Relaxed structures: PdNi3

A uniaxial stress strained PdNi3 along [001]. Positive strain is tensile. The atoms and the rest of the lattice relaxed, so that the only stress is the imposed one.

PdNi3 (C2/m), spin-polarized, relaxed in PBE (VASP):
{"group": "C2/m", "cell": {"a": 8.116, "b": 3.651, "c": 7.305, "beta": 116.56}, "sites": [["Ni", "2b", 0, 0.5, 0], ["Ni", "2d", 0, 0.5, 0.5], ["Ni", "4i", 0.0031, 0, 0.2647], ["Ni", "4i", 0.2471, 0.5, 0.3836], ["Pd", "4i", 0.2476, 0, 0.1339]]}

PdNi3 (C2/m), +0.8% uniaxial strain along [001], spin-polarized, relaxed in PBE (VASP):
{"group": "C2/m", "cell": {"a": 8.109, "b": 3.639, "c": 7.363, "beta": 116.79}, "sites": [["Ni", "2b", 0, 0.5, 0], ["Ni", "2d", 0, 0.5, 0.5], ["Ni", "4i", 0.0038, 0, 0.2647], ["Ni", "4i", 0.2475, 0.5, 0.3836], ["Pd", "4i", 0.2481, 0, 0.1339]]}

PdNi3 (C2/m), +1.6% uniaxial strain along [001], spin-polarized, relaxed in PBE (VASP):
{"group": "C2/m", "cell": {"a": 8.104, "b": 3.628, "c": 7.422, "beta": 117.01}, "sites": [["Ni", "2b", 0, 0.5, 0], ["Ni", "2d", 0, 0.5, 0.5], ["Ni", "4i", 0.0046, 0, 0.2648], ["Ni", "4i", 0.2479, 0.5, 0.3836], ["Pd", "4i", 0.2485, 0, 0.134]]}

PdNi3 (C2/m), +2.4% uniaxial strain along [001], spin-polarized, relaxed in PBE (VASP):
{"group": "C2/m", "cell": {"a": 8.099, "b": 3.617, "c": 7.48, "beta": 117.22}, "sites": [["Ni", "2b", 0, 0.5, 0], ["Ni", "2d", 0, 0.5, 0.5], ["Ni", "4i", 0.0053, 0, 0.2649], ["Ni", "4i", 0.2483, 0.5, 0.3837], ["Pd", "4i", 0.249, 0, 0.1341]]}

PdNi3 (C2/m), +2.4% uniaxial strain along [001], other dimensions held, spin-polarized, relaxed in PBE (VASP):
{"group": "C2/m", "cell": {"a": 8.155, "b": 3.651, "c": 7.48, "beta": 117.11}, "sites": [["Ni", "2b", 0, 0.5, 0], ["Ni", "2d", 0, 0.5, 0.5], ["Ni", "4i", 0.0048, 0, 0.2649], ["Ni", "4i", 0.2479, 0.5, 0.3837], ["Pd", "4i", 0.2486, 0, 0.1341]]}
